Relaxed structures: NiS6F2

In NiS6F2, one Ni atom in 4 was replaced by Co or Pd. All runs used one cell of 36 atoms, in which the atoms and the lattice relaxed.

NiS6F2 (C2/m), spin-polarized, not the ground state, relaxed in r2SCAN+rVV10:
{"group": "C2/m", "cell": {"a": 8.356, "b": 10.71, "c": 3.473, "beta": 92.17}, "sites": [["F", "4h", 0, 0.1135, 0.5], ["Ni", "2a", 0, 0, 0], ["S", "4i", 0.2191, 0.5, 0.8711], ["S", "8j", 0.1111, 0.3466, 0.1305]]}

Co substituting for Ni in NiS6F2 (C2/m), 1 in 4, spin-polarized, not the ground state, relaxed in rVV10:
{"group": "C2/m", "cell": {"a": 16.279, "b": 10.791, "c": 8.441, "beta": 119.64}, "sites": [["Co", "2a", 0, 0, 0], ["F", "8j", 0.1244, 0.3847, 0.6247], ["F", "8j", 0.1269, 0.1155, 0.1272], ["Ni", "2d", 0, 0.5, 0.5], ["Ni", "4i", 0.2489, 0.5, 0.75], ["S", "4i", 0.034, 0, 0.7553], ["S", "4i", 0.0342, 0.5, 0.2566], ["S", "4i", 0.2158, 0.5, 0.9941], ["S", "4i", 0.2162, 0, 0.4937], ["S", "8j", 0.0314, 0.1547, 0.4202], ["S", "8j", 0.0316, 0.3455, 0.9203], ["S", "8j", 0.2183, 0.1545, 0.8295], ["S", "8j", 0.2185, 0.3452, 0.3299]]}

Co substituting for Ni in NiS6F2 (C2/m), 1 in 4, spin-polarized, not the ground state, relaxed in r2SCAN+rVV10:
{"group": "C2/m", "cell": {"a": 15.929, "b": 10.695, "c": 8.383, "beta": 119.25}, "sites": [["Co", "2a", 0, 0, 0], ["F", "8j", 0.1243, 0.3864, 0.6241], ["F", "8j", 0.1275, 0.1139, 0.1281], ["Ni", "2d", 0, 0.5, 0.5], ["Ni", "4i", 0.2486, 0.5, 0.7475], ["S", "4i", 0.0306, 0, 0.7479], ["S", "4i", 0.0319, 0.5, 0.2508], ["S", "4i", 0.2182, 0.5, 0.9993], ["S", "4i", 0.2185, 0, 0.5004], ["S", "8j", 0.0328, 0.3466, 0.922], ["S", "8j", 0.0331, 0.1542, 0.4224], ["S", "8j", 0.217, 0.1535, 0.8285], ["S", "8j", 0.2173, 0.3461, 0.3275]]}

Pd substituting for Ni in NiS6F2 (C2/m), 1 in 4, spin-polarized, not the ground state, relaxed in rVV10:
{"group": "C2/m", "cell": {"a": 15.077, "b": 11.425, "c": 8.162, "beta": 107.23}, "sites": [["F", "8j", 0.1099, 0.3889, 0.6106], ["F", "8j", 0.1814, 0.1216, 0.1896], ["Ni", "2d", 0, 0.5, 0.5], ["Ni", "4i", 0.2238, 0.5, 0.7217], ["Pd", "2a", 0, 0, 0], ["S", "4i", 0.04, 0, 0.747], ["S", "4i", 0.0444, 0.5, 0.2421], ["S", "4i", 0.2028, 0.5, 0.0053], ["S", "4i", 0.2164, 0, 0.5184], ["S", "8j", 0.0241, 0.3501, 0.8925], ["S", "8j", 0.0283, 0.1488, 0.3995], ["S", "8j", 0.2254, 0.1478, 0.8697], ["S", "8j", 0.2255, 0.3462, 0.3447]]}
